Computed properties of In5PN2Sb2 (C2/m)

This crystal was built from In5PAs2Sb2 (C2/m; itself made from InSb by substitution) by replacing As by N.

Our DFT code relaxed the cell in PBEsol, with our DFT code's soft PAW datasets, plane waves to 420 eV, Gaussian smearing of 0.1 eV. A copy was also relaxed with the hybrid HSE06 (our DFT code).

Computing times, on virtual CPUs of a shared AMD EPYC server
Method | k-points | One run
PBEsol (our DFT code) | 8×8×8 | 1.9 min on 1 CPU
r2SCAN (our DFT code) | 8×8×8 | 58 s on 2 CPUs
HSE06 (our DFT code) | 8×8×8 | 61 s on 16 CPUs
HISS (our DFT code) | 8×8×8 | 56 s on 16 CPUs
One run is the wall time to compute the 10-atom cell from scratch, at fixed geometry with those k-points, plus any analysis of its bands, orbitals and charges, which differs between methods.

A machine-learned potential finds that this structure, once disturbed, distorts and gains at least 33 meV per atom. The formation energy's elemental references include orthorhombic P. HSE06 tends to make a metal's bands too wide and its moments too large, so a GGA is often nearer to measurement. The density of states is a broadened average over interpolated bands, and can be 20% or more from the value at the Fermi level itself.

The crystal is monoclinic (C2/m). Its primitive cell in JSON:
{"lattice_angstrom": [[0.0, -3.3895, 0.0], [3.7358, 1.6948, 5.917], [-6.5634, 1.6948, 5.4028]], "species": ["P", "N", "N", "In", "In", "In", "In", "In", "Sb", "Sb"], "fractional": [[0.5, 0.5, 0.5], [0.7167, 0.085, 0.3483], [0.2833, 0.915, 0.6517], [0.2702, 0.2863, 0.2541], [0.8796, 0.1613, 0.598], [0.5, 0.0, 0.0], [0.1204, 0.8387, 0.402], [0.7298, 0.7137, 0.7459], [0.1155, 0.3397, 0.8914], [0.8845, 0.6603, 0.1086]]}

Formation energy (eV/atom): PBEsol gives 0.232, HSE06 gives 0.325
Volume per atom (Å³): PBEsol gives 20.00, HSE06 gives 20.25
Bulk modulus (GPa): PBEsol gives 73
Density of states at E_F (states/eV per atom): PBEsol gives 0.30, HSE06 gives 0.23

It has no band gap in PBEsol. It has none in HSE06 or HISS either. VdW-DF2 in the program VASP has no result, as its relaxation didn't settle in 14 steps.

At 0 K, PBEsol finds it unstable, with imaginary vibration at the zone centre (down to 43i cm⁻¹). In PBEsol it is unstable against its elements.